Relaxed structures: CdS

Biaxial strain was applied to CdS in the (110) plane. Positive strain is tensile. The atoms and the rest of the lattice relaxed, so that the only stress is the imposed one.

CdS (F-43m), -0.75% biaxial strain in the (110) plane, relaxed in PBEsol (VASP):
{"group": "Imm2", "cell": {"a": 4.094, "b": 4.157, "c": 5.789}, "sites": [["Cd", "2a", 0, 0, 0.0017], ["S", "2b", 0, 0.5, 0.2483]]}

CdS (F-43m), +1.5% biaxial strain in the (110) plane, other dimensions held, relaxed in PBEsol (VASP):
{"group": "Imm2", "cell": {"a": 4.124, "b": 4.186, "c": 5.92}, "sites": [["Cd", "2a", 0, 0, 0.9985], ["S", "2b", 0, 0.5, 0.7515]]}
